Computed properties of LaYPtCu (Amm2)

LaYPtCu was derived from LaYPtPd (Amm2) by replacing Pd by Cu.

How was it computed?
We optimised the atoms and lattice with plane-wave r2SCAN, keeping the symmetry. For comparison we relaxed it with the hybrid HSE06.

Computing times, on virtual CPUs of a shared AMD EPYC server
Method | k-points | One run
r2SCAN | 8×10×10 | 1.8 min on 1 CPU
r2SCAN+SOC | 8×10×10 | 1.8 min on 2 CPUs
HSE06 | 7×8×8 | 74 s on 4 CPUs
HSEsol | 7×8×8 | 79 s on 4 CPUs
One run is the wall time to compute the 4-atom cell from scratch, at fixed geometry with those k-points, plus any analysis of its bands, orbitals and charges, which differs between methods.

The plasma energy is the unscreened one, from the bands' slopes on the Fermi surface, which was sampled on a fine grid of its own, and not on the k-mesh. It is not the plasmon's energy, which is shifted by transitions between bands. Among metals that have been measured, Drude fits to optical data mostly come within 10% of such values for simple and noble metals. They are up to about 40% lower for transition metals and their compounds, and lower still for strongly correlated ones. The mean over directions is a root mean square. Spin-orbit coupling can matter with Pt: in tests on metals with 5d elements, it lowered the plasma energy by 5% typically and 17% at most. The resistivity is only the part that phonons cause in a perfect, ordered crystal, by the Boltzmann equation with harmonic phonons and no thermal expansion. In tests, half of 74 compounds measured 1.1 to 2 times r2SCAN's value, or 1.2 to 2.1 times PBEsol's, in part from their defects. A quarter measured more, carbides often several times as much, and a few about a third less than was computed. Spin-orbit coupling is left out, and can matter with Pt: in tests with Ta, W, Re, Ir and Pt, leaving it out put the resistivity 4 to 36% low. The mean over directions is the inverse of the mean conductivity, and is near a polycrystal's value. HSE06 tends to make a metal's bands too wide and its moments too large, so a GGA is often nearer to measurement.

Where are the atoms?
{"space_group": "Amm2 (No. 38)", "abc_angstrom": [4.513, 3.9, 10.696], "angles": [90, 90, 90], "sites": [["Y", "2b", 0.5, 0, 0.2728], ["Cu", "2b", 0.5, 0, 0.5649], ["La", "2a", 0, 0, 0.9974], ["Pt", "2a", 0, 0, 0.7167]]}

What does the calculation predict?
Formation energy (eV/atom): r2SCAN gives −0.760, HSE06 gives −0.783
Volume per atom (Å³): r2SCAN gives 23.53, HSE06 gives 23.79
Resistivity from phonons at 300 K (mean over directions), in μΩ cm: r2SCAN gives 33.8
Drude plasma energy (mean over directions), in eV: r2SCAN gives 4.12

It has no band gap in r2SCAN. It has none in HSE06 or HSEsol either.

What is known of its stability?
At 0 K, r2SCAN finds no imaginary vibration in a supercell of 192 atoms.